Relaxed structures from a DFT study of interstitial Ti in YOF (R-3m)

They can include metastable forms and reference structures, such as a clean host or a free molecule. Learned potentials proposed many of the starting structures, and made any amorphous part.

A periodic cell (F22O22TiY22, charge +2, atomic moments summing to 1.8 μB), relaxed in r2SCAN:
67
Lattice="7.5924 -6.5752 0 -7.5924 -2.1917 6.2998 -1.8981 -7.6711 -6.2998" pbc="T T T"
F -0.008 -8.865 -5.656
Y 3.811 -13.143 -4.551
Y -2.004 -9.799 -4.474
Y 2.001 -9.81 -4.468
O -0.003 -10.964 -4.138
O 3.81 -10.968 -3.994
O -1.9 -7.651 -3.994
O 1.894 -7.662 -4.001
O 0.008 -13.155 -2.262
O -5.682 -9.856 -2.306
O -1.898 -9.874 -2.272
O 1.885 -9.867 -2.266
O 5.676 -9.858 -2.308
O -3.78 -6.572 -2.272
O 0.001 -6.589 -2.301
Y 5.676 -7.683 -1.751
Y -0.108 -4.441 -1.835
Y -3.801 -10.965 -1.723
Y -0.004 -10.967 -1.714
Y 3.792 -10.969 -1.704
Y -5.655 -7.666 -1.706
Y -1.895 -7.671 -1.705
Y 1.888 -7.675 -1.72
F -1.913 -12.056 -0.689
F 1.903 -12.053 -0.66
F -7.597 -8.789 -0.684
F -3.792 -8.782 -0.683
F -0.004 -8.761 -0.684
F 3.791 -8.764 -0.686
F -1.877 -5.464 -0.675
F -5.786 -12.1 -0.644
F 1.901 -5.385 -0.644
F 0.083 -2.244 -0.648
Ti 1.895 -3.289 -0.002
F 0.085 -4.339 0.64
F 3.71 -4.332 0.643
F -1.897 -14.255 0.682
F -3.822 -10.979 0.673
F -0.008 -10.965 0.658
F -5.695 -7.681 0.681
F -1.906 -7.66 0.681
F 1.898 -7.654 0.681
F 5.714 -7.681 0.671
F -3.786 -4.386 0.686
Y -1.899 -12.05 1.701
Y -7.586 -8.768 1.717
Y -3.803 -8.772 1.702
Y -0.043 -8.776 1.703
Y 3.807 -8.776 1.704
Y -5.694 -5.476 1.711
Y -1.898 -5.477 1.721
Y 1.904 -5.611 1.836
O -1.918 -9.871 2.268
O 1.886 -9.863 2.26
O -7.584 -6.576 2.263
O -3.8 -6.569 2.269
O -0.017 -6.585 2.302
O 3.827 -6.587 2.302
O -1.909 -3.297 2.298
O -3.799 -8.792 3.991
O -0.035 -8.759 3.994
O -1.892 -5.474 4
O -5.696 -5.48 4.134
Y -3.695 -6.643 4.471
Y -5.704 -3.16 4.461
Y -0.015 -6.57 4.593
F -1.922 -7.667 5.626

A periodic cell (F22O22TiY22), relaxed in r2SCAN:
67
Lattice="7.5924 -6.5752 0 -7.5924 -2.1917 6.2998 -1.8981 -7.6711 -6.2998" pbc="T T T"
F -0.008 -8.768 -5.632
Y 1.821 -9.917 -4.659
Y -1.913 -9.861 -4.556
Y 3.802 -13.107 -4.547
O -0.041 -10.985 -4.012
O 3.801 -10.89 -3.987
O -1.889 -7.67 -4.022
O 1.964 -7.71 -3.988
Ti 3.797 -8.767 -3.152
O 0.007 -13.147 -2.296
O -5.689 -9.868 -2.306
O -1.889 -9.867 -2.295
O 1.961 -9.827 -2.323
O 5.632 -9.823 -2.316
O -3.8 -6.629 -2.303
O -0.049 -6.549 -2.296
Y 0.047 -10.934 -1.764
Y -5.71 -7.686 -1.753
Y -1.9 -7.687 -1.757
Y -0.047 -4.35 -1.752
Y -3.786 -10.967 -1.732
Y 1.81 -7.617 -1.65
Y 3.795 -11.056 -1.649
Y 5.772 -7.616 -1.643
F -5.686 -12.062 -0.718
F 1.889 -12.066 -0.679
F -1.88 -12.046 -0.712
F -7.566 -8.768 -0.682
F -3.796 -8.784 -0.708
F -0.021 -8.775 -0.676
F 3.792 -8.759 -0.744
F -1.904 -5.491 -0.67
F 1.878 -5.458 -0.676
F 0.01 -2.19 -0.671
F -1.875 -14.268 0.673
F -3.791 -10.967 0.736
F 0.023 -10.95 0.673
F -5.687 -7.659 0.667
F -1.885 -7.659 0.676
F 1.884 -7.68 0.708
F 5.687 -7.665 0.715
F -3.794 -4.364 0.704
F -0.023 -4.383 0.678
F 3.792 -4.408 0.669
Y -1.807 -12.109 1.646
Y -3.792 -8.669 1.644
Y -7.542 -8.8 1.748
Y 3.79 -8.76 1.73
Y 1.884 -5.494 1.734
Y -0.044 -8.792 1.76
Y -5.69 -5.464 1.754
Y -1.879 -5.464 1.75
O -1.959 -9.899 2.319
O 1.892 -9.859 2.292
O -7.543 -6.6 2.293
O -0.005 -6.579 2.292
O 3.789 -6.572 2.282
O -3.789 -6.52 2.299
O -1.9 -3.283 2.303
O -3.799 -8.834 3.981
O 0.043 -8.741 4.009
O -5.701 -5.479 4.018
O -1.887 -5.484 4.016
Y -3.801 -6.618 4.543
Y 0.018 -6.561 4.562
Y -5.677 -3.288 4.554
F -1.892 -7.647 5.628

A periodic cell (F22O22TiY22, charge +1, atomic moments summing to 0.9 μB), relaxed in r2SCAN:
67
Lattice="7.5924 -6.5752 0 -7.5924 -2.1917 6.2998 -1.8981 -7.6711 -6.2998" pbc="T T T"
F -0.002 -8.766 -5.631
Y 1.797 -9.927 -4.673
Y -1.913 -9.863 -4.552
Y 3.795 -13.12 -4.546
O -0.029 -10.982 -4.011
O 3.806 -10.872 -3.993
O -1.892 -7.666 -4.021
O 1.966 -7.721 -3.978
Ti 3.797 -8.767 -3.151
O 0.003 -13.142 -2.292
O -5.692 -9.868 -2.304
O -1.887 -9.868 -2.292
O 1.967 -9.809 -2.326
O 5.629 -9.812 -2.325
O -3.803 -6.616 -2.305
O -0.037 -6.549 -2.294
Y 0.038 -10.937 -1.764
Y -5.713 -7.685 -1.752
Y -1.909 -7.689 -1.756
Y -3.789 -10.965 -1.74
Y -0.035 -4.346 -1.746
Y 3.796 -11.061 -1.644
Y 1.772 -7.598 -1.629
Y 5.797 -7.606 -1.63
F 3.796 -8.758 -0.763
F -5.687 -12.06 -0.713
F 1.888 -12.057 -0.681
F -1.881 -12.044 -0.7
F -7.576 -8.768 -0.68
F -3.798 -8.784 -0.705
F -0.013 -8.774 -0.68
F -1.899 -5.483 -0.678
F 1.883 -5.464 -0.684
F 0.005 -2.192 -0.672
F -1.881 -14.261 0.68
F 0.015 -10.951 0.676
F -5.691 -7.666 0.675
F -1.885 -7.668 0.678
F 1.884 -7.682 0.696
F 5.689 -7.666 0.709
F -3.792 -4.365 0.701
F -0.014 -4.382 0.676
F 3.795 -4.402 0.672
F -3.795 -10.968 0.758
Y -1.77 -12.127 1.625
Y -3.794 -8.665 1.64
Y -7.555 -8.804 1.742
Y 3.792 -8.761 1.737
Y -1.877 -5.465 1.749
Y 1.887 -5.494 1.741
Y -0.035 -8.788 1.761
Y -5.68 -5.461 1.753
O -1.965 -9.917 2.323
O 1.889 -9.857 2.288
O -7.553 -6.601 2.29
O 0 -6.583 2.288
O 3.789 -6.573 2.281
O -3.786 -6.534 2.301
O -1.897 -3.282 2.301
O -3.804 -8.853 3.99
O 0.031 -8.744 4.007
O -5.698 -5.484 4.017
O -1.888 -5.482 4.016
Y -3.793 -6.605 4.543
Y -5.677 -3.287 4.548
Y 0.013 -6.56 4.556
F -1.894 -7.653 5.625

A periodic cell (F22O22TiY22, charge +3, atomic moments summing to 0.9 μB), relaxed in r2SCAN:
67
Lattice="7.5924 -6.5752 0 -7.5924 -2.1917 6.2998 -1.8981 -7.6711 -6.2998" pbc="T T T"
F -0.004 -8.897 -5.704
Y 3.827 -13.149 -4.549
Y -2.02 -9.79 -4.491
Y 2.072 -9.775 -4.446
O 0.031 -10.966 -4.282
O 3.825 -10.972 -3.993
O -1.888 -7.657 -4.001
O 1.893 -7.652 -4.002
O 0.012 -13.135 -2.275
O -5.676 -9.863 -2.306
O -1.87 -9.891 -2.299
O 1.864 -9.88 -2.274
O 5.661 -9.854 -2.31
O -3.775 -6.574 -2.273
O 0.002 -6.599 -2.301
Y -0.179 -4.476 -1.856
Y 5.66 -7.677 -1.754
Y -3.786 -10.958 -1.729
Y -0.005 -10.97 -1.677
Y 3.787 -10.974 -1.701
Y -5.643 -7.669 -1.712
Y -1.894 -7.683 -1.705
Y 1.884 -7.688 -1.717
F -1.91 -12.053 -0.687
F 1.903 -12.055 -0.655
F -7.595 -8.777 -0.686
F -3.781 -8.788 -0.692
F -0.01 -8.762 -0.676
F 3.779 -8.772 -0.692
F -1.889 -5.473 -0.67
F -5.809 -12.114 -0.585
F 1.897 -5.353 -0.597
F 0.104 -2.27 -0.635
Ti 1.895 -3.289 -0.002
F 0.108 -4.327 0.58
F 3.689 -4.307 0.631
F -1.885 -14.246 0.688
F -3.811 -10.97 0.666
F -0.009 -10.963 0.652
F -5.689 -7.68 0.673
F -1.918 -7.654 0.69
F 1.896 -7.666 0.683
F 5.717 -7.689 0.659
F -3.788 -4.389 0.684
Y -1.894 -12.044 1.698
Y -7.583 -8.755 1.713
Y -3.804 -8.759 1.702
Y -0.055 -8.773 1.709
Y 3.811 -8.787 1.697
Y -5.693 -5.472 1.675
Y -1.913 -5.484 1.727
Y 1.911 -5.662 1.845
O -1.924 -9.869 2.269
O 1.882 -9.883 2.272
O -7.563 -6.563 2.271
O -3.828 -6.551 2.296
O -0.023 -6.579 2.302
O 3.839 -6.596 2.295
O -1.901 -3.303 2.288
O -3.811 -8.785 3.999
O -0.047 -8.75 4.001
O -1.899 -5.468 4.009
O -5.73 -5.478 4.278
Y -3.679 -6.652 4.488
Y -5.711 -3.109 4.452
Y -0.019 -6.559 4.6
F -1.925 -7.659 5.638

A periodic cell (F22O22TiY22, charge +3, atomic moments summing to 0.9 μB), relaxed in r2SCAN:
67
Lattice="7.5924 -6.5752 0 -7.5924 -2.1917 6.2998 -1.8981 -7.6711 -6.2998" pbc="T T T"
F 0.009 -8.761 -5.614
Y 3.795 -13.142 -4.584
Y -1.938 -9.862 -4.592
Y 1.916 -9.885 -4.599
Y 0.025 -6.749 -4.465
O -0.008 -10.982 -4.022
O 3.816 -10.959 -4.026
O -1.911 -7.661 -4.004
O 1.942 -7.696 -4.003
O -5.682 -9.883 -2.313
O 1.93 -9.872 -2.301
O 5.743 -9.878 -2.309
O -1.93 -9.842 -2.306
O -3.79 -6.547 -2.295
O 0.023 -6.531 -2.289
O -0.021 -13.179 -2.042
Y -3.819 -10.959 -1.761
Y -0.009 -10.789 -1.841
Y -5.545 -7.766 -1.838
Y 3.83 -10.943 -1.747
Y 1.954 -7.663 -1.72
Y 5.7 -7.667 -1.71
Y -1.901 -7.644 -1.712
Y 0.009 -4.378 -1.661
F -5.709 -12.051 -0.699
F -3.798 -8.751 -0.681
F 0.007 -8.752 -0.716
F 3.829 -8.778 -0.707
F -1.899 -5.465 -0.691
F 1.91 -5.472 -0.653
F 0.001 -2.17 -0.676
F -1.737 -12.087 -0.608
F 1.734 -12.127 -0.555
F -7.566 -8.662 -0.635
Ti 0.003 -13.183 -0.021
F -1.784 -14.199 0.535
F -3.772 -10.963 0.646
F -5.783 -7.643 0.607
F -3.819 -4.39 0.644
F 0.003 -4.378 0.649
F 0.001 -10.992 0.662
F -1.879 -7.664 0.675
F 1.913 -7.681 0.665
F 5.688 -7.645 0.686
F 3.813 -4.379 0.678
Y 0.017 -8.765 1.694
Y 3.803 -8.753 1.691
Y -3.777 -8.745 1.742
Y -1.889 -5.464 1.691
Y 1.906 -5.474 1.679
Y -2.017 -11.934 1.803
Y -5.535 -5.369 1.836
O -7.568 -6.561 1.966
O -1.906 -9.818 2.303
O 1.919 -9.827 2.305
O -3.772 -6.568 2.297
O 0.028 -6.561 2.255
O 3.782 -6.546 2.279
O -1.911 -3.29 2.258
O 0.004 -8.789 3.982
O -3.781 -8.748 4.021
O -5.73 -5.487 4.014
O -1.914 -5.464 3.99
Y -0.164 -6.67 4.428
Y -3.802 -6.578 4.592
Y -5.697 -3.29 4.579
F -1.887 -7.661 5.615

A periodic cell (F22O22TiY22, charge +1, atomic moments summing to 0.9 μB), relaxed in r2SCAN:
67
Lattice="7.5924 -6.5752 0 -7.5924 -2.1917 6.2998 -1.8981 -7.6711 -6.2998" pbc="T T T"
F 0.042 -8.746 -5.67
Y 3.786 -13.175 -4.586
Y -1.923 -9.881 -4.575
Y 1.889 -9.974 -4.506
O -0.043 -10.981 -4.013
O 3.811 -10.987 -4.006
O -1.929 -7.704 -4.014
O -0.059 -13.156 -2.313
O -1.914 -9.868 -2.303
O 1.876 -9.883 -2.265
O 5.681 -9.879 -2.276
O -3.8 -6.589 -2.307
O -0.021 -6.605 -2.277
O -5.735 -9.891 -2.209
Y -3.752 -11.025 -1.796
Y -5.73 -7.6 -1.81
Y -0.037 -10.972 -1.728
Y 3.796 -10.976 -1.721
Y -1.921 -7.69 -1.74
Y 1.877 -7.697 -1.745
Y 5.672 -7.698 -1.708
Y -0.021 -4.409 -1.724
F -1.937 -12.069 -0.681
F 1.87 -12.088 -0.687
F -5.717 -12.007 -0.664
F -7.557 -8.817 -0.675
F -0.035 -8.785 -0.692
F 3.777 -8.784 -0.672
F -1.918 -5.511 -0.687
F 1.875 -5.486 -0.691
F -0.005 -2.205 -0.688
F -3.885 -8.811 -0.648
Ti -5.717 -9.88 -0.006
F -1.902 -14.264 0.665
F -0.026 -10.983 0.669
F -3.872 -10.934 0.655
F -5.719 -7.755 0.661
F -1.931 -7.701 0.676
F 1.868 -7.691 0.655
F 5.683 -7.694 0.675
F -3.816 -4.412 0.673
F -0.03 -4.397 0.672
F 3.782 -4.393 0.674
Y -1.907 -12.069 1.741
Y -0.021 -8.779 1.694
Y 3.773 -8.785 1.725
Y -5.713 -5.505 1.71
Y -1.921 -5.49 1.71
Y 1.852 -5.501 1.707
Y -7.682 -8.737 1.78
Y -3.718 -8.733 1.817
O -5.699 -9.876 2.195
O -1.901 -9.889 2.302
O 1.871 -9.888 2.251
O -7.616 -6.565 2.297
O -3.814 -6.577 2.294
O -0.032 -6.597 2.265
O 3.772 -6.599 2.251
O -1.922 -3.295 2.261
O -3.812 -8.779 4.033
O -0.04 -8.779 3.985
O -5.717 -5.517 3.99
O -1.918 -5.526 3.991
Y -0.034 -6.598 4.546
Y -5.815 -3.361 4.466
Y -3.82 -6.588 4.574
F -1.915 -7.687 5.618

A periodic cell (F44O44TiY44, charge +4), relaxed in r2SCAN:
133
Lattice="-1.8981 -1.0959 12.5995 -11.3886 2.1917 -6.2998 3.7962 -10.9587 -6.2998" pbc="T T T"
O -7.573 -8.77 -10.284
O -5.69 -7.68 -8.604
O -7.617 -4.395 -8.606
Y -3.822 -8.745 -8.053
Y -5.718 -5.504 -8.062
Y -7.573 -8.767 -8.025
F -1.784 -9.887 -7.064
F -3.819 -6.573 -6.991
F -9.498 -3.287 -6.986
F -7.549 -6.566 -6.946
F -1.907 -5.545 -5.652
F -7.603 -8.771 -5.589
F -3.74 -8.761 -5.642
F -0.005 -8.759 -5.595
F -9.455 -5.468 -5.574
F -7.628 -2.174 -5.645
F -9.514 1.065 -5.641
F -5.638 -5.448 -5.548
Y -5.833 -3.274 -4.793
Y -5.676 -9.871 -4.598
Y -1.883 -9.857 -4.553
Y -7.579 -6.581 -4.564
Y -3.791 -6.62 -4.597
Y -7.615 0.009 -4.58
Y 1.914 -9.845 -4.496
Y 0.026 -6.637 -4.539
Y -9.517 -3.29 -4.542
O -3.69 -3.988 -4.16
O -5.667 -7.678 -4.03
O -1.911 -7.654 -3.993
O 1.892 -7.681 -3.984
O -9.47 -1.11 -3.99
O -5.629 -1.133 -4.028
O -7.548 -4.338 -3.946
Ti -3.568 -2.333 -3.134
O -5.252 -3.117 -2.35
O -5.707 -9.862 -2.319
O 1.921 -9.855 -2.261
O -1.888 -9.837 -2.314
O -7.6 -6.579 -2.3
O 0.01 -6.591 -2.266
O -3.808 -6.516 -2.325
O -9.505 -3.305 -2.272
O -3.726 -0.507 -2.34
O -11.369 -0.007 -2.282
O -7.608 0.01 -2.293
O -2.179 -3.141 -2.219
Y -5.717 -7.712 -1.756
Y -9.487 -7.658 -1.748
Y -1.878 -7.705 -1.73
Y 1.92 -7.681 -1.7
Y -7.675 -4.426 -1.708
Y 0.08 -4.443 -1.698
Y -9.509 -1.104 -1.725
Y -5.822 -1.024 -1.617
Y -3.816 -4.591 -1.369
Y -1.725 -0.994 -1.385
F -7.52 -2.274 -0.764
F -7.626 -8.797 -0.736
F -3.803 -8.735 -0.727
F -9.487 -5.493 -0.704
F -5.76 -5.425 -0.7
F -1.858 -5.448 -0.675
F -0.021 -2.272 -0.692
F -9.484 1.099 -0.675
F 0.005 -8.802 -0.642
F -3.726 -2.268 -0.437
F -9.535 -7.702 0.647
F -5.714 -7.654 0.64
F -1.898 -7.695 0.701
F -7.622 -4.393 0.687
F 0.017 -4.408 0.707
F -9.449 -1.125 0.656
F -5.729 -1.061 0.69
F 0.014 -11.043 0.75
F -3.807 -4.498 0.813
F -1.821 -1.05 0.798
Y -7.61 -8.78 1.714
Y -3.828 -8.761 1.715
Y 0.012 -8.769 1.745
Y -9.509 -5.495 1.737
Y -11.333 -2.2 1.724
Y -7.594 -2.199 1.732
Y -5.748 -5.507 1.77
Y -1.877 -5.512 1.792
Y -3.803 -2.183 1.806
Y 0.037 -2.206 1.783
O -5.708 -9.87 2.266
O -1.914 -9.93 2.341
O 1.914 -9.88 2.288
O -7.63 -6.602 2.281
O -3.816 -6.614 2.292
O 0.008 -6.601 2.312
O -9.493 -3.293 2.278
O -5.705 -3.289 2.256
O -1.885 -3.296 2.29
O -11.378 -0.008 2.271
O -7.593 0.011 2.273
O -3.786 0.004 2.309
O -3.805 -8.779 3.996
O -0.003 -8.777 4.013
O -5.723 -5.488 3.996
O -1.9 -5.497 4.02
O -11.396 -2.207 3.996
O -7.604 -2.185 3.985
O -3.8 -2.19 4.049
Y -3.826 -6.607 4.508
Y -9.493 -3.295 4.527
Y -5.722 -3.285 4.502
Y -1.875 -3.273 4.522
Y -11.346 -0.021 4.542
Y -7.603 0.014 4.513
Y -1.908 -9.774 4.586
Y -0.013 -6.577 4.588
Y -3.778 0.011 4.56
F -7.68 -4.44 5.543
F -3.791 -4.409 5.506
F -5.701 -0.983 5.541
F -0.095 -10.958 5.596
F -1.912 -7.698 5.604
F -0.011 -4.389 5.624
F -9.495 -1.092 5.589
F -1.884 -1.096 5.618
F -5.901 -3.172 6.751
F -7.63 0.023 6.944
F -0.029 -6.588 6.996
F -1.869 -3.257 6.964
Y -3.55 -4.543 7.664
Y -5.778 -0.991 7.799
Y -1.841 -1.075 7.994
O -4.107 -2.506 8.443
O -1.902 -5.493 8.633
O -1.951 -1.139 10.261

A periodic cell (F44O44TiY44, charge +2, atomic moments summing to 1.8 μB), relaxed in r2SCAN:
133
Lattice="-1.8981 -1.0959 12.5995 -11.3886 2.1917 -6.2998 3.7962 -10.9587 -6.2998" pbc="T T T"
O -7.594 -8.773 -10.321
O -5.699 -7.692 -8.608
O -7.592 -4.383 -8.468
Y -5.579 -5.546 -8.142
Y -7.596 -8.794 -8.047
Y -3.789 -8.776 -8.025
F -1.899 -9.859 -6.978
F -3.821 -6.562 -6.978
F -7.592 -6.478 -6.95
F -9.404 -3.332 -6.953
Ti -7.593 -4.382 -6.299
F -3.798 -8.76 -5.612
F -0.001 -8.761 -5.609
F -7.597 -8.742 -5.62
F -1.908 -5.482 -5.619
F -9.408 -5.429 -5.649
F -5.779 -5.432 -5.647
F -7.593 -2.288 -5.647
F -9.484 1.091 -5.622
Y -5.68 -9.88 -4.558
Y -1.89 -9.859 -4.561
Y 1.893 -9.887 -4.595
Y -0.021 -6.562 -4.592
Y -7.59 0.027 -4.552
Y -7.596 -6.712 -4.456
Y -3.777 -6.592 -4.549
Y -9.606 -3.22 -4.456
Y -5.577 -3.22 -4.459
O -7.593 -4.384 -4.131
O -5.679 -7.683 -3.986
O -1.903 -7.666 -4.005
O 1.903 -7.666 -4.032
O -3.781 -4.398 -3.992
O -9.487 -1.075 -3.99
O -5.697 -1.075 -3.992
O -5.69 -9.873 -2.28
O -1.886 -9.856 -2.283
O 1.9 -9.882 -2.308
O -7.598 -6.571 -2.263
O -3.794 -6.581 -2.277
O -0.016 -6.56 -2.307
O -9.483 -3.292 -2.263
O -5.7 -3.292 -2.268
O -1.894 -3.293 -2.295
O -11.387 0.005 -2.291
O -7.591 0.006 -2.279
O -3.798 0.005 -2.288
Y 1.781 -7.738 -1.841
Y -0.02 -4.366 -1.751
Y -9.52 -7.683 -1.705
Y -5.676 -7.687 -1.701
Y -1.909 -7.67 -1.723
Y -7.591 -4.385 -1.713
Y -3.775 -4.396 -1.708
Y -9.488 -1.071 -1.705
Y -5.689 -1.071 -1.705
Y -1.907 -1.1 -1.739
F -7.599 -8.771 -0.688
F -3.793 -8.768 -0.679
F 0.022 -8.754 -0.676
F -9.493 -5.48 -0.662
F -5.691 -5.481 -0.688
F -1.889 -5.476 -0.681
F -7.589 -2.188 -0.688
F -3.795 -2.198 -0.69
F 0.001 -2.198 -0.689
F -9.498 1.1 -0.677
F -0.006 -10.95 0.687
F -9.495 -7.674 0.688
F -5.697 -7.675 0.688
F -1.894 -7.674 0.689
F -7.588 -4.382 0.664
F -3.79 -4.389 0.683
F 0.024 -4.397 0.678
F -9.484 -1.092 0.689
F -5.69 -1.09 0.683
F -1.897 -1.1 0.678
Y -7.596 -8.791 1.705
Y -3.801 -8.764 1.741
Y -9.492 -5.477 1.714
Y -5.676 -5.466 1.704
Y -1.913 -5.483 1.736
Y -11.407 -2.175 1.701
Y -7.563 -2.179 1.705
Y -3.786 -2.191 1.723
Y -0.009 -2.182 1.725
Y -0.027 -8.778 1.753
O -5.697 -9.867 2.291
O -1.901 -9.856 2.3
O 1.874 -9.87 2.309
O -7.6 -6.57 2.264
O -3.798 -6.573 2.288
O -0.015 -6.587 2.312
O -9.486 -3.292 2.263
O -5.687 -3.286 2.275
O -1.889 -3.293 2.284
O -11.393 0.011 2.281
O -7.582 0.002 2.293
O -3.794 -0.005 2.289
O -3.806 -8.761 4.016
O -0.008 -8.768 4.026
O -5.68 -5.467 3.989
O -1.897 -5.481 4.013
O -11.404 -2.18 3.986
O -7.569 -2.183 3.991
O -3.794 -2.198 4.001
Y -5.668 -3.276 4.547
Y -9.487 -3.15 4.456
Y -1.908 -9.864 4.577
Y -3.782 -6.571 4.564
Y -0.019 -6.587 4.597
Y -1.895 -3.29 4.559
Y -11.403 0.017 4.558
Y -7.574 0.014 4.57
Y -3.801 -0.019 4.565
F -0.006 -10.964 5.617
F -1.905 -7.666 5.618
F -7.677 -4.432 5.649
F -3.801 -4.381 5.612
F 0.003 -4.378 5.612
F -9.487 -1.121 5.62
F -5.688 -1.103 5.614
F -1.899 -1.094 5.612
F -0.005 -6.572 6.988
F -5.717 -3.3 6.976
F -1.902 -3.285 6.979
F -7.593 0 6.988
Y -3.786 -4.384 8.023
Y -5.69 -1.076 8.035
Y -1.917 -1.109 8.03
O -1.901 -5.473 8.577
O -3.809 -2.198 8.583
O -1.909 -1.097 10.307

A periodic cell (F44O44TiY44), relaxed in r2SCAN:
133
Lattice="-1.8981 -1.0959 12.5995 -11.3886 2.1917 -6.2998 3.7962 -10.9587 -6.2998" pbc="T T T"
O -7.588 -8.769 -10.307
O -5.701 -7.667 -8.594
O -7.596 -4.383 -8.594
Y -7.597 -8.765 -8.029
Y -3.809 -8.748 -8.032
Y -5.701 -5.484 -8.043
F -1.909 -9.84 -6.971
F -7.6 -6.578 -6.988
F -3.801 -6.566 -6.987
F -9.506 -3.284 -6.993
F -7.612 -8.775 -5.612
F -3.803 -8.752 -5.61
F 0.004 -8.777 -5.614
F -9.503 -5.48 -5.623
F -5.708 -5.501 -5.63
F -1.888 -5.503 -5.63
F -7.621 -2.188 -5.628
F -9.475 1.091 -5.608
Y -5.79 -3.341 -4.651
Y -5.702 -9.856 -4.577
Y -1.903 -9.851 -4.562
Y 1.905 -9.86 -4.558
Y -7.609 -6.597 -4.567
Y 0.013 -6.595 -4.57
Y -3.8 -6.545 -4.553
Y -9.512 -3.286 -4.566
Y -7.565 -0.013 -4.548
O -5.703 -7.671 -4.013
O -1.896 -7.669 -4.011
O 1.905 -7.676 -4.007
O -7.648 -4.415 -4.007
O -3.798 -4.319 -3.988
O -9.491 -1.099 -4.008
O -5.638 -1.128 -3.986
Ti -3.796 -2.192 -3.15
O -5.691 -9.867 -2.301
O -1.896 -9.868 -2.296
O 1.898 -9.861 -2.293
O -7.584 -6.574 -2.292
O -3.796 -6.635 -2.298
O -0.003 -6.58 -2.294
O -9.49 -3.285 -2.289
O -5.637 -3.254 -2.313
O -1.954 -3.256 -2.315
O -3.794 -0.065 -2.312
O -11.392 0.002 -2.293
O -7.645 0.031 -2.293
Y -7.564 -4.365 -1.751
Y -0.027 -4.372 -1.753
Y -9.474 -7.65 -1.734
Y -5.701 -7.688 -1.738
Y -1.889 -7.688 -1.736
Y 1.894 -7.664 -1.731
Y -9.509 -1.098 -1.734
Y -1.802 -1.043 -1.65
Y -3.796 -4.492 -1.65
Y -5.786 -1.041 -1.648
F -7.58 -8.767 -0.677
F -3.795 -8.776 -0.683
F -0.001 -8.769 -0.691
F -9.47 -5.472 -0.688
F -5.708 -5.498 -0.671
F -1.885 -5.496 -0.674
F -7.615 -2.195 -0.671
F -3.794 -2.191 -0.734
F 0.028 -2.196 -0.672
F -9.505 1.105 -0.68
F 0.014 -10.941 0.67
F -9.483 -7.669 0.688
F -5.693 -7.669 0.689
F -1.898 -7.662 0.681
F -7.585 -4.379 0.689
F -3.798 -4.383 0.717
F -0.009 -4.382 0.684
F -9.491 -1.094 0.686
F -5.694 -1.097 0.717
F -1.894 -1.097 0.714
Y -7.589 -8.775 1.73
Y -3.806 -8.751 1.734
Y 0.007 -8.751 1.737
Y -9.486 -5.482 1.728
Y -5.703 -5.48 1.745
Y -1.894 -5.482 1.745
Y -11.37 -2.191 1.733
Y -7.596 -2.193 1.744
Y -3.794 -2.191 1.737
Y 0.014 -2.194 1.739
O -5.692 -9.859 2.292
O 1.89 -9.865 2.291
O -1.898 -9.803 2.297
O -7.593 -6.578 2.291
O -3.799 -6.571 2.294
O -0.004 -6.572 2.3
O -9.487 -3.29 2.291
O -5.695 -3.287 2.299
O -1.893 -3.288 2.291
O -11.388 -0.003 2.288
O -7.597 0.004 2.286
O -3.794 0.003 2.289
O -3.799 -8.769 4.01
O 0.009 -8.768 4.012
O -5.696 -5.484 4.01
O -1.893 -5.483 4.013
O -11.389 -2.189 4.007
O -7.597 -2.192 4.008
O -3.795 -2.193 4
Y -1.895 -9.893 4.552
Y -3.791 -6.588 4.56
Y 0.008 -6.582 4.576
Y -9.505 -3.287 4.559
Y -5.696 -3.289 4.563
Y -1.895 -3.287 4.555
Y -11.367 -0.003 4.564
Y -7.596 0.002 4.553
Y -3.788 0 4.553
F 0.014 -10.937 5.629
F -1.892 -7.687 5.608
F -7.597 -4.384 5.584
F -3.796 -4.384 5.582
F 0 -4.387 5.613
F -9.482 -1.099 5.614
F -5.692 -1.097 5.582
F -1.905 -1.1 5.609
F 0.014 -6.585 6.979
F -5.696 -3.288 7.032
F -1.876 -3.285 6.969
F -7.607 0.016 6.972
Y -3.705 -4.439 7.946
Y -5.694 -0.988 7.948
Y -1.926 -1.115 8.05
O -1.845 -5.511 8.59
O -3.854 -2.225 8.611
O -1.842 -1.066 10.305
